Relaxed structures: GeSb2Te4

Films of GeSb2Te4 with (10-11) faces were cut to different thicknesses. Each has the bulk's composition, and bare surfaces. Indices refer to the conventional cell of the ordered crystal (R-3m). The in-plane lattice was held at the bulk's, and all atoms relaxed.

GeSb2Te4 (R-3m), relaxed in PBEsol (Quantum ESPRESSO):
{"group": "R-3m", "cell": {"a": 4.245, "c": 38.724}, "sites": [["Ge", "3a", 0, 0, 0], ["Sb", "6c", 0, 0, 0.1415], ["Te", "6c", 0, 0, 0.2918], ["Te", "6c", 0, 0, 0.4294]]}

The (10-11) surface of GeSb2Te4 (R-3m), 7.3 Å film, relaxed in PBEsol (Quantum ESPRESSO):
14
Lattice="13.1371 -0.0026 0 -0.6852 4.1898 0 0 0 19.8073" pbc="T T F"
Te 7.894 3.442 6.208
Sb 6.64 1.086 7.173
Te 1.748 0.286 7.716
Te 10.353 3.844 8.606
Ge -0.186 2.121 8.651
Sb 4.529 2.892 8.915
Te 8.479 1.387 9.563
Te 3.289 0.538 10.244
Sb 6.554 3.223 10.892
Te 0.73 2.27 11.202
Ge 11.269 3.994 11.156
Te 10.02 1.639 12.091
Sb 5.128 0.839 12.634
Te 3.188 2.672 13.599

The (10-11) surface of GeSb2Te4 (R-3m), 11.0 Å film, relaxed in PBEsol (Quantum ESPRESSO) (doubtful):
21
Lattice="13.1371 -0.0026 0 -0.6852 4.1898 0 0 0 23.469" pbc="T T F"
Te 8.575 3.553 6.615
Te 1.536 0.251 7.278
Sb 7.264 1.188 7.532
Ge 12.606 2.061 8.09
Sb 4.651 2.912 8.621
Te 10.351 3.844 9.294
Te 3.187 0.521 9.616
Te 8.567 1.401 10.188
Te 0.594 2.248 10.564
Sb 6.271 3.176 11.003
Ge 11.768 4.075 11.735
Sb 4.813 0.787 12.466
Te 10.489 1.715 12.905
Te 2.516 2.562 13.281
Te 7.896 3.442 13.853
Te 0.732 0.12 14.175
Sb 6.432 1.052 14.848
Ge 11.614 1.899 15.379
Sb 3.819 2.775 15.937
Te 9.548 3.712 16.191
Te 2.509 0.41 16.854
